Relaxed structures: HfZr2S3Te3

Hydrostatic pressure was applied to HfZr2S3Te3. The atoms and the lattice relaxed at each pressure.

HfZr2S3Te3 (Cm), at 1.5 GPa, relaxed in r2SCAN+D3(BJ) (VASP):
{"group": "Cm", "cell": {"a": 19.541, "b": 3.749, "c": 6.339, "beta": 94.91}, "sites": [["Hf", "2a", 0.4992, 0.5, 0.0087], ["S", "2a", 0.0573, 0.5, 0.2157], ["S", "2a", 0.2715, 0.5, 0.7976], ["S", "2a", 0.399, 0.5, 0.2226], ["Te", "2a", 0.1051, 0, 0.7137], ["Te", "2a", 0.2316, 0, 0.314], ["Te", "2a", 0.4344, 0, 0.7053], ["Zr", "2a", 0.1674, 0.5, 0.0141], ["Zr", "2a", 0.3343, 0, 0.0083]]}

HfZr2S3Te3 (Cm), at 1.5 GPa, relaxed in rev-vdW-DF2 (VASP):
{"group": "Cm", "cell": {"a": 19.434, "b": 3.697, "c": 6.325, "beta": 94.18}, "sites": [["Hf", "2a", 0.0009, 0, 0.9889], ["S", "2a", 0.1021, 0, 0.7719], ["S", "2a", 0.2281, 0, 0.2097], ["S", "2a", 0.4426, 0, 0.7766], ["Te", "2a", 0.0645, 0.5, 0.2999], ["Te", "2a", 0.269, 0.5, 0.6808], ["Te", "2a", 0.3943, 0.5, 0.2923], ["Zr", "2a", 0.1659, 0.5, 0.9936], ["Zr", "2a", 0.3325, 0, 0.9863]]}

HfZr2S3Te3 (Cm), at 3 GPa, relaxed in r2SCAN+D3(BJ) (VASP):
{"group": "Cm", "cell": {"a": 19.392, "b": 3.716, "c": 6.218, "beta": 94.37}, "sites": [["Hf", "2a", 0.0009, 0, 0.9894], ["S", "2a", 0.1021, 0, 0.7721], ["S", "2a", 0.2281, 0, 0.2095], ["S", "2a", 0.4431, 0, 0.7768], ["Te", "2a", 0.0642, 0.5, 0.3002], ["Te", "2a", 0.2688, 0.5, 0.6812], ["Te", "2a", 0.3945, 0.5, 0.2914], ["Zr", "2a", 0.1657, 0.5, 0.9937], ["Zr", "2a", 0.3326, 0, 0.9857]]}

HfZr2S3Te3 (Cm), at 3 GPa, relaxed in rev-vdW-DF2 (VASP):
{"group": "Cm", "cell": {"a": 19.26, "b": 3.667, "c": 6.212, "beta": 93.72}, "sites": [["Hf", "2a", 0.0009, 0, 0.9874], ["S", "2a", 0.1031, 0, 0.7663], ["S", "2a", 0.2278, 0, 0.2168], ["S", "2a", 0.443, 0, 0.7691], ["Te", "2a", 0.0634, 0.5, 0.3053], ["Te", "2a", 0.2692, 0.5, 0.6763], ["Te", "2a", 0.3941, 0.5, 0.2974], ["Zr", "2a", 0.1659, 0.5, 0.9952], ["Zr", "2a", 0.3326, 0, 0.9862]]}

HfZr2S3Te3 (Cm), at 6 GPa, relaxed in r2SCAN+D3(BJ) (VASP):
{"group": "Cm", "cell": {"a": 19.127, "b": 3.653, "c": 6.067, "beta": 93.61}, "sites": [["Hf", "2a", 0.001, 0, 0.9869], ["S", "2a", 0.1035, 0, 0.7636], ["S", "2a", 0.2276, 0, 0.2202], ["S", "2a", 0.4435, 0, 0.7659], ["Te", "2a", 0.0626, 0.5, 0.3077], ["Te", "2a", 0.2692, 0.5, 0.6749], ["Te", "2a", 0.3942, 0.5, 0.2987], ["Zr", "2a", 0.1657, 0.5, 0.9962], ["Zr", "2a", 0.3328, 0, 0.986]]}

HfZr2S3Te3 (Cm), at 6 GPa, relaxed in rev-vdW-DF2 (VASP):
{"group": "Cm", "cell": {"a": 18.942, "b": 3.612, "c": 6.069, "beta": 93.21}, "sites": [["Hf", "2a", 0.001, 0, 0.9858], ["S", "2a", 0.1042, 0, 0.7575], ["S", "2a", 0.2274, 0, 0.2272], ["S", "2a", 0.4434, 0, 0.7584], ["Te", "2a", 0.0622, 0.5, 0.3128], ["Te", "2a", 0.2693, 0.5, 0.6704], ["Te", "2a", 0.3938, 0.5, 0.3045], ["Zr", "2a", 0.1659, 0.5, 0.997], ["Zr", "2a", 0.3328, 0, 0.9865]]}
